Relaxed structures: Sc2Mn3Fe

In Sc2Mn3Fe, one Sc atom in 12 was replaced by Mg, Lu or Ta. All runs used one cell of 36 atoms, in which the atoms and the lattice relaxed.

Mg substituting for Sc in Sc2Mn3Fe (P63/mmc), 1 in 12, spin-polarized, relaxed in PBEsol:
{"group": "P31m", "cell": {"a": 8.228, "c": 8.117}, "sites": [["Fe", "3c", 0, 0.3335, 0.5001], ["Fe", "3c", 0, 0.3339, 0.9997], ["Mg", "1a", 0, 0, 0.936], ["Mn", "3c", 0, 0.1627, 0.2503], ["Mn", "3c", 0, 0.5071, 0.7499], ["Mn", "6d", 0.1644, 0.8313, 0.7507], ["Mn", "6d", 0.1701, 0.5042, 0.2496], ["Sc", "1a", 0, 0, 0.5671], ["Sc", "2b", "1/3", "2/3", 0.5629], ["Sc", "2b", "1/3", "2/3", 0.9367], ["Sc", "3c", 0, 0.6678, 0.4365], ["Sc", "3c", 0, 0.6709, 0.0622]]}

Lu substituting for Sc in Sc2Mn3Fe (P63/mmc), 1 in 12, spin-polarized, relaxed in PBEsol:
{"group": "P31m", "cell": {"a": 8.25, "c": 8.15}, "sites": [["Fe", "3c", 0, 0.664, 0.9998], ["Fe", "3c", 0, 0.6668, 0.5002], ["Lu", "1a", 0, 0, 0.0624], ["Mn", "3c", 0, 0.4954, 0.2504], ["Mn", "3c", 0, 0.8361, 0.7478], ["Mn", "6d", 0.1646, 0.3356, 0.2512], ["Mn", "6d", 0.1705, 0.6668, 0.75], ["Sc", "1a", 0, 0, 0.4377], ["Sc", "2b", "1/3", "2/3", 0.0635], ["Sc", "2b", "1/3", "2/3", 0.4372], ["Sc", "3c", 0, 0.3339, 0.5634], ["Sc", "3c", 0, 0.3351, 0.9357]]}

Ta substituting for Sc in Sc2Mn3Fe (P63/mmc), 1 in 12, spin-polarized, relaxed in PBEsol:
{"group": "P31m", "cell": {"a": 8.222, "c": 8.112}, "sites": [["Fe", "3c", 0, 0.3265, 0], ["Fe", "3c", 0, 0.3333, 0.5004], ["Mn", "3c", 0, 0.163, 0.2451], ["Mn", "3c", 0, 0.5037, 0.7506], ["Mn", "6d", 0.1613, 0.8314, 0.7516], ["Mn", "6d", 0.1708, 0.5036, 0.2508], ["Sc", "1a", 0, 0, 0.5585], ["Sc", "2b", "1/3", "2/3", 0.5653], ["Sc", "2b", "1/3", "2/3", 0.9366], ["Sc", "3c", 0, 0.6633, 0.0636], ["Sc", "3c", 0, 0.6667, 0.4369], ["Ta", "1a", 0, 0, 0.9332]]}
